Relaxed structures: ScGaO3

In ScGaO3, a fraction x of the Sc atoms was replaced by Sb. Every composition used one cell of 20 atoms with 4 of these sites, and the atoms and the lattice relaxed.

ScGaO3 (Pcca), relaxed in HSE06:
{"group": "Pcca", "cell": {"a": 5.119, "b": 4.918, "c": 9.269}, "sites": [["Ga", "4e", 0.25, 0.5, 0.145], ["O", "4c", 0, 0.2876, 0.75], ["O", "8f", 0.0654, 0.2292, 0.0632], ["Sc", "4d", 0.25, 0, 0.4011]]}

ScGaO3 (Pcca), relaxed in HSEsol+SOC:
{"group": "Pcca", "cell": {"a": 5.086, "b": 4.898, "c": 9.083}, "sites": [["Ga", "4e", 0.25, 0.5, 0.1439], ["O", "4c", 0, 0.2868, 0.75], ["O", "8f", 0.0643, 0.229, 0.0633], ["Sc", "4d", 0.25, 0, 0.3979]]}

Sc3SbGa4O12 (P2), relaxed in PBEsol:
{"group": "P2", "cell": {"a": 4.924, "b": 9.403, "c": 5.163, "beta": 92.77}, "sites": [["Ga", "1c", 0.5, 0.3652, 0], ["Ga", "1c", 0.5, 0.8442, 0], ["Ga", "1d", 0.5, 0.1504, 0.5], ["Ga", "1d", 0.5, 0.6365, 0.5], ["O", "2e", 0.2214, 0.9368, 0.8275], ["O", "2e", 0.2223, 0.5748, 0.6877], ["O", "2e", 0.23, 0.4425, 0.1879], ["O", "2e", 0.2423, 0.0382, 0.3349], ["O", "2e", 0.2903, 0.7452, 0.2435], ["O", "2e", 0.3065, 0.2688, 0.7183], ["Sb", "1a", 0, 0.0971, 0], ["Sc", "1a", 0, 0.6005, 0], ["Sc", "1b", 0, 0.4074, 0.5], ["Sc", "1b", 0, 0.886, 0.5]]}

Sc3SbGa4O12 (P2), relaxed in r2SCAN:
{"group": "P2", "cell": {"a": 4.924, "b": 9.458, "c": 5.169, "beta": 92.94}, "sites": [["Ga", "1c", 0.5, 0.3646, 0], ["Ga", "1c", 0.5, 0.8427, 0], ["Ga", "1d", 0.5, 0.151, 0.5], ["Ga", "1d", 0.5, 0.6365, 0.5], ["O", "2e", 0.2212, 0.9362, 0.8307], ["O", "2e", 0.2226, 0.5763, 0.6864], ["O", "2e", 0.2315, 0.443, 0.1867], ["O", "2e", 0.2425, 0.0384, 0.3363], ["O", "2e", 0.2929, 0.7457, 0.2439], ["O", "2e", 0.3104, 0.2699, 0.7163], ["Sb", "1a", 0, 0.0933, 0], ["Sc", "1a", 0, 0.5995, 0], ["Sc", "1b", 0, 0.4075, 0.5], ["Sc", "1b", 0, 0.8859, 0.5]]}

ScSbGa2O6 (Pcc2), relaxed in PBEsol:
{"group": "Pcc2", "cell": {"a": 4.898, "b": 5.221, "c": 9.839}, "sites": [["Ga", "2c", 0.5, 0, 0.3528], ["Ga", "2d", 0.5, 0.5, 0.1456], ["O", "4e", 0.2204, 0.3284, 0.0596], ["O", "4e", 0.2391, 0.1662, 0.4528], ["O", "4e", 0.3162, 0.226, 0.7363], ["Sb", "2b", 0, 0.5, 0.4045], ["Sc", "2a", 0, 0, 0.0997]]}

ScSbGa2O6 (Pcc2), relaxed in r2SCAN:
{"group": "Pcc2", "cell": {"a": 4.888, "b": 5.229, "c": 9.915}, "sites": [["Ga", "2c", 0.5, 0, 0.3525], ["Ga", "2d", 0.5, 0.5, 0.147], ["O", "4e", 0.2207, 0.3316, 0.0594], ["O", "4e", 0.2389, 0.1648, 0.4522], ["O", "4e", 0.3213, 0.2233, 0.7346], ["Sb", "2b", 0, 0.5, 0.4082], ["Sc", "2a", 0, 0, 0.1001]]}

ScSbGa2O6 (Pcc2), relaxed in HSEsol+SOC:
{"group": "Pcc2", "cell": {"a": 4.85, "b": 5.178, "c": 9.831}, "sites": [["Ga", "2c", 0.5, 0, 0.3534], ["Ga", "2d", 0.5, 0.5, 0.1464], ["O", "4e", 0.2207, 0.3314, 0.0583], ["O", "4e", 0.2385, 0.1659, 0.4528], ["O", "4e", 0.3213, 0.2229, 0.7346], ["Sb", "2b", 0, 0.5, 0.4077], ["Sc", "2a", 0, 0, 0.1008]]}

ScSb3Ga4O12 (P2), relaxed in PBEsol:
{"group": "P2", "cell": {"a": 4.976, "b": 9.848, "c": 5.267, "beta": 92.14}, "sites": [["Ga", "1c", 0.5, 0.3622, 0], ["Ga", "1c", 0.5, 0.8501, 0], ["Ga", "1d", 0.5, 0.1453, 0.5], ["Ga", "1d", 0.5, 0.6402, 0.5], ["O", "2e", 0.2196, 0.5637, 0.6737], ["O", "2e", 0.2294, 0.9519, 0.841], ["O", "2e", 0.2305, 0.0405, 0.3409], ["O", "2e", 0.2376, 0.4566, 0.1684], ["O", "2e", 0.3235, 0.7379, 0.2258], ["O", "2e", 0.3524, 0.2488, 0.7497], ["Sb", "1a", 0, 0.1055, 0], ["Sb", "1b", 0, 0.4066, 0.5], ["Sb", "1b", 0, 0.8918, 0.5], ["Sc", "1a", 0, 0.5996, 0]]}

ScSb3Ga4O12 (P2), relaxed in r2SCAN:
{"group": "P2", "cell": {"a": 4.972, "b": 9.917, "c": 5.278, "beta": 92.3}, "sites": [["Ga", "1c", 0.5, 0.3619, 0], ["Ga", "1c", 0.5, 0.8496, 0], ["Ga", "1d", 0.5, 0.1466, 0.5], ["Ga", "1d", 0.5, 0.6409, 0.5], ["O", "2e", 0.2199, 0.5629, 0.6704], ["O", "2e", 0.2284, 0.952, 0.8443], ["O", "2e", 0.2299, 0.0402, 0.344], ["O", "2e", 0.2381, 0.4569, 0.1673], ["O", "2e", 0.3291, 0.7374, 0.2246], ["O", "2e", 0.3615, 0.2476, 0.7515], ["Sb", "1a", 0, 0.1032, 0], ["Sb", "1b", 0, 0.4094, 0.5], ["Sb", "1b", 0, 0.8953, 0.5], ["Sc", "1a", 0, 0.5991, 0]]}

SbGaO3 (Pcca), unstable to distortion according to a learned potential, relaxed in HSE06:
{"group": "Pcca", "cell": {"a": 5.351, "b": 5.031, "c": 10.017}, "sites": [["Ga", "4e", 0.25, 0.5, 0.1437], ["O", "4c", 0, 0.3714, 0.75], ["O", "8f", 0.0944, 0.2269, 0.0449], ["Sb", "4d", 0.25, 0, 0.4003]]}

SbGaO3 (Pcca), unstable to distortion according to a learned potential, relaxed in HSEsol+SOC:
{"group": "Pcca", "cell": {"a": 5.284, "b": 5.0, "c": 9.845}, "sites": [["Ga", "4e", 0.25, 0.5, 0.1414], ["O", "4c", 0, 0.3714, 0.75], ["O", "8f", 0.0919, 0.2269, 0.0434], ["Sb", "4d", 0.25, 0, 0.3966]]}
